Relaxed structures: Mg3YZn3

Films of Mg3YZn3 with (0001) faces were cut to different thicknesses. Each has the bulk's composition, and bare surfaces. Indices refer to the conventional cell of the ordered crystal (P63/m). The in-plane lattice was held at the bulk's, and all atoms relaxed.

Mg3YZn3 (P63/m), relaxed in r2SCAN+D3(BJ)-ATM:
{"group": "P6_3/m", "cell": {"a": 8.357, "c": 4.542}, "sites": [["Mg", "6h", 0.0225, 0.7683, 0.75], ["Y", "2c", "1/3", "2/3", 0.25], ["Zn", "6h", 0.0758, 0.4737, 0.75]]}

The (0001) surface of Mg3YZn3 (P63/m), 4.5 Å film, relaxed in r2SCAN:
14
Lattice="8.4279 0 0 -4.214 7.2988 0 0 0 15.2748" pbc="T T F"
Mg 6.162 0 6.315
Mg 1.133 1.962 6.315
Mg -3.081 5.336 6.315
Zn 3.135 0 6.381
Zn -1.568 2.715 6.381
Zn 2.646 4.583 6.381
Y 4.214 2.433 7.637
Y 0 4.866 7.637
Zn 5.292 0 8.894
Zn 1.568 2.715 8.894
Zn -2.646 4.583 8.894
Mg 2.266 0 8.96
Mg -1.133 1.962 8.96
Mg 3.081 5.336 8.96

The (0001) surface of Mg3YZn3 (P63/m), 4.5 Å film, relaxed in PBEsol:
14
Lattice="8.3371 0 0 -4.1686 7.2202 0 0 0 15.2748" pbc="T T F"
Mg 6.175 0 6.345
Mg 1.081 1.872 6.345
Mg -3.088 5.348 6.345
Zn 3.168 0 6.375
Zn -1.584 2.743 6.375
Zn 2.585 4.477 6.375
Y 4.169 2.407 7.637
Y 0 4.813 7.637
Mg 2.162 0 8.93
Zn 5.169 0 8.9
Mg -1.081 1.872 8.93
Zn 1.584 2.743 8.9
Zn -2.585 4.477 8.9
Mg 3.088 5.348 8.93

The (0001) surface of Mg3YZn3 (P63/m), 4.5 Å film, relaxed in r2SCAN+D3(BJ)-ATM:
14
Lattice="8.3564 0 0 -4.1782 7.2369 0 0 0 15.2748" pbc="T T F"
Mg 6.142 0 6.318
Mg 1.107 1.918 6.318
Mg -3.071 5.319 6.318
Zn 3.125 0 6.376
Zn -1.562 2.706 6.376
Zn 2.616 4.531 6.376
Y 4.178 2.412 7.637
Y 0 4.825 7.637
Zn 5.232 0 8.899
Zn 1.562 2.706 8.899
Zn -2.616 4.531 8.899
Mg 2.215 0 8.957
Mg -1.107 1.918 8.957
Mg 3.071 5.319 8.957

The (0001) surface of Mg3YZn3 (P63/m), 6.8 Å film, relaxed in r2SCAN:
21
Lattice="8.4279 0 0 -4.214 7.2988 0 0 0 17.5496" pbc="T T F"
Mg 0.789 1.661 6.387
Zn -1.278 3.733 6.444
Zn 1.62 4.325 6.444
Mg -3.17 5.785 6.387
Zn -0.342 6.539 6.444
Mg 2.381 7.151 6.387
Y 4.214 2.433 6.932
Mg 2.226 0.08 8.775
Zn 5.127 0.279 8.775
Mg 7.246 1.888 8.775
Zn 1.892 2.719 8.775
Zn 5.623 4.301 8.775
Y 0 4.866 8.775
Mg 3.17 5.331 8.775
Y 4.214 2.433 10.618
Zn -1.278 3.733 11.106
Zn 1.62 4.325 11.106
Zn -0.342 6.539 11.106
Mg 0.789 1.661 11.162
Mg -3.17 5.785 11.162
Mg 2.381 7.151 11.162

The (0001) surface of Mg3YZn3 (P63/m), 6.8 Å film, relaxed in PBEsol:
21
Lattice="8.3371 0 0 -4.1686 7.2202 0 0 0 17.5496" pbc="T T F"
Mg 0.835 1.621 6.343
Mg -3.183 5.686 6.343
Mg 2.347 7.133 6.343
Zn -1.255 3.664 6.452
Zn 1.623 4.301 6.452
Zn -0.368 6.475 6.452
Y 4.169 2.407 6.963
Mg 2.159 0.043 8.775
Zn 5.079 0.269 8.775
Mg 7.22 1.848 8.775
Zn 1.862 2.687 8.775
Zn 5.565 4.264 8.775
Y 0 4.813 8.775
Mg 3.127 5.329 8.775
Y 4.169 2.407 10.587
Zn -1.255 3.664 11.097
Zn 1.623 4.301 11.097
Zn -0.368 6.475 11.097
Mg 0.835 1.621 11.207
Mg -3.183 5.686 11.207
Mg 2.347 7.133 11.207

The (0001) surface of Mg3YZn3 (P63/m), 6.8 Å film, relaxed in r2SCAN+D3(BJ)-ATM:
21
Lattice="8.3564 0 0 -4.1782 7.2369 0 0 0 17.5496" pbc="T T F"
Mg 0.8 1.641 6.369
Zn -1.265 3.681 6.443
Zn 1.623 4.301 6.443
Mg -3.157 5.723 6.369
Zn -0.358 6.491 6.443
Mg 2.357 7.109 6.369
Y 4.178 2.412 6.925
Mg 2.166 0.061 8.775
Zn 5.084 0.278 8.775
Mg 7.22 1.845 8.775
Zn 1.877 2.695 8.775
Zn 5.574 4.264 8.775
Y 0 4.825 8.775
Mg 3.148 5.33 8.775
Y 4.178 2.412 10.625
Zn -1.265 3.681 11.106
Zn 1.623 4.301 11.106
Zn -0.358 6.491 11.106
Mg 0.8 1.641 11.181
Mg -3.157 5.723 11.181
Mg 2.357 7.109 11.181

The (0001) surface of Mg3YZn3 (P63/m), 9.1 Å film, relaxed in r2SCAN:
28
Lattice="8.4279 0 0 -4.214 7.2988 0 0 0 19.8244" pbc="T T F"
Mg 0.72 1.694 6.196
Mg -3.107 5.828 6.196
Mg 2.387 7.075 6.196
Zn -1.114 3.869 6.611
Zn 1.421 4.4 6.611
Zn -0.307 6.329 6.611
Y 4.214 2.433 6.708
Zn 5.135 0.179 8.514
Zn 1.802 2.762 8.514
Zn 5.705 4.357 8.514
Mg 2.182 0.079 8.68
Mg 7.269 1.851 8.68
Mg 3.191 5.369 8.68
Y 0 4.866 9.616
Y 4.214 2.433 10.209
Mg 1.023 1.929 11.145
Mg -3.055 5.448 11.145
Mg 2.031 7.22 11.145
Zn -1.491 2.941 11.31
Zn 2.412 4.537 11.31
Zn -0.921 7.119 11.31
Y 0 4.866 13.117
Zn 4.521 0.969 13.214
Zn 2.793 2.899 13.214
Zn 5.328 3.43 13.214
Mg 1.827 0.224 13.628
Mg 7.321 1.47 13.628
Mg 3.494 5.605 13.628

The (0001) surface of Mg3YZn3 (P63/m), 9.1 Å film, relaxed in PBEsol:
28
Lattice="8.3371 0 0 -4.1686 7.2202 0 0 0 19.8244" pbc="T T F"
Mg 0.754 1.658 6.165
Mg -3.109 5.739 6.165
Mg 2.356 7.044 6.165
Zn -1.099 3.806 6.614
Zn 1.422 4.365 6.614
Zn -0.323 6.27 6.614
Y 4.169 2.407 6.745
Zn 5.088 0.161 8.521
Zn 1.764 2.733 8.521
Zn 5.653 4.326 8.521
Mg 2.14 0.058 8.681
Mg 7.217 1.825 8.681
Mg 3.148 5.338 8.681
Y 0 4.813 9.645
Y 4.169 2.407 10.179
Mg 1.02 1.882 11.143
Mg -3.048 5.395 11.143
Mg 2.028 7.163 11.143
Zn -1.485 2.894 11.303
Zn 2.404 4.487 11.303
Zn -0.92 7.059 11.303
Y 0 4.813 13.079
Zn 4.492 0.951 13.211
Zn 2.746 2.855 13.211
Zn 5.268 3.415 13.211
Mg 1.813 0.176 13.659
Mg 7.278 1.482 13.659
Mg 3.415 5.562 13.659

The (0001) surface of Mg3YZn3 (P63/m), 9.1 Å film, relaxed in r2SCAN+D3(BJ)-ATM:
28
Lattice="8.3564 0 0 -4.1782 7.2369 0 0 0 19.8244" pbc="T T F"
Mg 0.727 1.669 6.18
Mg -3.096 5.772 6.18
Mg 2.369 7.032 6.18
Zn -1.105 3.819 6.61
Zn 1.424 4.371 6.61
Zn -0.319 6.284 6.61
Y 4.178 2.412 6.699
Zn 5.099 0.168 8.513
Zn 1.774 2.736 8.513
Zn 5.661 4.332 8.513
Mg 2.139 0.066 8.683
Mg 7.23 1.819 8.683
Mg 3.166 5.352 8.683
Y 0 4.825 9.633
Y 4.178 2.412 10.191
Mg 1.012 1.885 11.142
Mg -3.052 5.418 11.142
Mg 2.039 7.171 11.142
Zn -1.483 2.905 11.311
Zn 2.404 4.5 11.311
Zn -0.921 7.069 11.311
Y 0 4.825 13.125
Zn 4.497 0.953 13.215
Zn 2.755 2.866 13.215
Zn 5.283 3.418 13.215
Mg 1.809 0.205 13.644
Mg 7.275 1.465 13.644
Mg 3.451 5.568 13.644

The (0001) surface of Mg3YZn3 (P63/m), 11.4 Å film, relaxed in r2SCAN:
35
Lattice="8.4279 0 0 -4.214 7.2988 0 0 0 22.0992" pbc="T T F"
Mg 0.79 1.748 6.269
Mg -3.096 5.741 6.269
Mg 2.305 7.109 6.269
Y 4.214 2.433 6.515
Zn -1.181 3.819 6.602
Zn 1.497 4.367 6.602
Zn -0.317 6.412 6.602
Mg 2.013 0.145 8.657
Zn 4.765 0.556 8.724
Mg 7.296 1.67 8.657
Zn 2.313 2.895 8.724
Zn 5.564 3.848 8.724
Mg 3.334 5.483 8.657
Y 0 4.866 9.206
Mg 0.954 1.889 11.05
Y 4.214 2.433 11.05
Zn -1.452 3.094 11.05
Zn 2.261 4.494 11.05
Mg -3.055 5.528 11.05
Zn -0.808 7.009 11.05
Mg 2.101 7.181 11.05
Y 0 4.866 12.893
Mg 2.013 0.145 13.442
Zn 4.765 0.556 13.375
Mg 7.296 1.67 13.442
Zn 2.313 2.895 13.375
Zn 5.564 3.848 13.375
Mg 3.334 5.483 13.442
Zn -1.181 3.819 15.497
Zn 1.497 4.367 15.497
Zn -0.317 6.412 15.497
Y 4.214 2.433 15.585
Mg 0.79 1.748 15.83
Mg -3.096 5.741 15.83
Mg 2.305 7.109 15.83

The (0001) surface of Mg3YZn3 (P63/m), 11.4 Å film, relaxed in PBEsol:
35
Lattice="8.3371 0 0 -4.1686 7.2202 0 0 0 22.0992" pbc="T T F"
Mg 0.804 1.71 6.206
Mg -3.089 5.669 6.206
Mg 2.285 7.061 6.206
Y 4.169 2.407 6.515
Zn -1.172 3.77 6.636
Zn 1.49 4.32 6.636
Zn -0.318 6.35 6.636
Mg 1.953 0.119 8.642
Mg 7.258 1.632 8.642
Mg 3.295 5.47 8.642
Zn 4.686 0.576 8.735
Zn 2.325 2.874 8.735
Zn 5.495 3.77 8.735
Y 0 4.813 9.236
Mg 0.979 1.866 11.05
Y 4.169 2.407 11.05
Zn -1.431 3.012 11.05
Zn 2.276 4.475 11.05
Mg -3.042 5.439 11.05
Zn -0.845 6.954 11.05
Mg 2.063 7.135 11.05
Y 0 4.813 12.864
Zn 4.686 0.576 13.364
Zn 2.325 2.874 13.364
Zn 5.495 3.77 13.364
Mg 1.953 0.119 13.457
Mg 7.258 1.632 13.457
Mg 3.295 5.47 13.457
Zn -1.172 3.77 15.463
Zn 1.49 4.32 15.463
Zn -0.318 6.35 15.463
Y 4.169 2.407 15.585
Mg 0.804 1.71 15.893
Mg -3.089 5.669 15.893
Mg 2.285 7.061 15.893

The (0001) surface of Mg3YZn3 (P63/m), 11.4 Å film, relaxed in r2SCAN+D3(BJ)-ATM:
35
Lattice="8.3564 0 0 -4.1782 7.2369 0 0 0 22.0992" pbc="T T F"
Mg 0.788 1.721 6.247
Mg -3.082 5.694 6.247
Mg 2.294 7.059 6.247
Y 4.178 2.412 6.476
Zn -1.182 3.774 6.601
Zn 1.501 4.326 6.601
Zn -0.319 6.374 6.601
Mg 1.967 0.134 8.659
Zn 4.705 0.574 8.725
Mg 7.257 1.637 8.659
Zn 2.323 2.875 8.725
Zn 5.507 3.788 8.725
Mg 3.31 5.467 8.659
Y 0 4.825 9.203
Mg 0.96 1.867 11.05
Y 4.178 2.412 11.05
Zn -1.434 3.052 11.05
Zn 2.252 4.469 11.05
Mg -3.042 5.472 11.05
Zn -0.818 6.952 11.05
Mg 2.081 7.135 11.05
Y 0 4.825 12.896
Mg 1.967 0.134 13.44
Zn 4.705 0.574 13.374
Mg 7.257 1.637 13.44
Zn 2.323 2.875 13.374
Zn 5.507 3.788 13.374
Mg 3.31 5.467 13.44
Zn -1.182 3.774 15.498
Zn 1.501 4.326 15.498
Zn -0.319 6.374 15.498
Y 4.178 2.412 15.624
Mg 0.788 1.721 15.852
Mg -3.082 5.694 15.852
Mg 2.294 7.059 15.852
